Relaxed structures: MoRh2

In MoRh2, every Mo atom was replaced by Cr or Re. Each began in the structure of MoRh2, and the atoms and the lattice relaxed within its symmetry.

MoRh2 (Immm), relaxed in WC (GPAW):
{"group": "Immm", "cell": {"a": 2.706, "b": 3.837, "c": 8.198}, "sites": [["Mo", "2a", 0, 0, 0], ["Rh", "4i", 0, 0, 0.3341]]}

MoRh2 (Immm), relaxed in r2SCAN-L (VASP):
{"group": "Immm", "cell": {"a": 2.729, "b": 3.857, "c": 8.275}, "sites": [["Mo", "2a", 0, 0, 0], ["Rh", "4i", 0, 0, 0.3342]]}

MoRh2 (Immm), relaxed in r2SCAN+rVV10 (our DFT code):
{"group": "Immm", "cell": {"a": 2.705, "b": 3.821, "c": 8.203}, "sites": [["Mo", "2a", 0, 0, 0], ["Rh", "4i", 0, 0, 0.334]]}

MoRh2 (Immm), relaxed in rev-vdW-DF2 (CP2K):
{"group": "Immm", "cell": {"a": 2.722, "b": 3.856, "c": 8.247}, "sites": [["Mo", "2a", 0, 0, 0], ["Rh", "4i", 0, 0, 0.3341]]}

CrRh2 (Immm), not the ground state, relaxed in PBEsol (our DFT code) (doubtful):
{"group": "Immm", "cell": {"a": 2.627, "b": 3.656, "c": 8.002}, "sites": [["Cr", "2a", 0, 0, 0], ["Rh", "4i", 0, 0, 0.3384]]}

CrRh2 (Immm), not the ground state, relaxed in r2SCAN+rVV10 (our DFT code) (doubtful):
{"group": "Immm", "cell": {"a": 2.634, "b": 3.647, "c": 8.046}, "sites": [["Cr", "2a", 0, 0, 0], ["Rh", "4i", 0, 0, 0.3389]]}

CrRh2 (Immm), not the ground state, relaxed in HSE06 (our DFT code) (doubtful):
{"group": "Immm", "cell": {"a": 2.63, "b": 3.574, "c": 8.176}, "sites": [["Cr", "2a", 0, 0, 0], ["Rh", "4i", 0, 0, 0.3415]]}

ReRh2 (Immm), relaxed in WC (GPAW):
{"group": "Immm", "cell": {"a": 2.693, "b": 3.822, "c": 8.109}, "sites": [["Re", "2a", 0, 0, 0], ["Rh", "4i", 0, 0, 0.3361]]}

ReRh2 (Immm), relaxed in r2SCAN-L (VASP):
{"group": "Immm", "cell": {"a": 2.707, "b": 3.851, "c": 8.162}, "sites": [["Re", "2a", 0, 0, 0], ["Rh", "4i", 0, 0, 0.336]]}

ReRh2 (Immm), relaxed in r2SCAN+rVV10 (our DFT code):
{"group": "Immm", "cell": {"a": 2.685, "b": 3.814, "c": 8.089}, "sites": [["Re", "2a", 0, 0, 0], ["Rh", "4i", 0, 0, 0.3361]]}

ReRh2 (Immm), relaxed in rev-vdW-DF2 (CP2K):
{"group": "Immm", "cell": {"a": 2.704, "b": 3.838, "c": 8.145}, "sites": [["Re", "2a", 0, 0, 0], ["Rh", "4i", 0, 0, 0.3362]]}

CrRh2 (Immm), held on the lattice of MoRh2, spin-polarized, relaxed in r2SCAN (our DFT code) (doubtful):
{"group": "Immm", "cell": {"a": 2.713, "b": 3.828, "c": 8.231}, "sites": [["Cr", "2a", 0, 0, 0], ["Rh", "4i", 0, 0, 0.3359]]}

CrRh2 (Immm), held on the lattice of MoRh2, spin-polarized, relaxed in PBEsol (our DFT code):
{"group": "Immm", "cell": {"a": 2.696, "b": 3.822, "c": 8.169}, "sites": [["Cr", "2a", 0, 0, 0], ["Rh", "4i", 0, 0, 0.3377]]}

CrRh2 (Immm), held on the lattice of MoRh2, spin-polarized, relaxed in r2SCAN+rVV10 (our DFT code) (doubtful):
{"group": "Immm", "cell": {"a": 2.705, "b": 3.82, "c": 8.203}, "sites": [["Cr", "2a", 0, 0, 0], ["Rh", "4i", 0, 0, 0.3359]]}
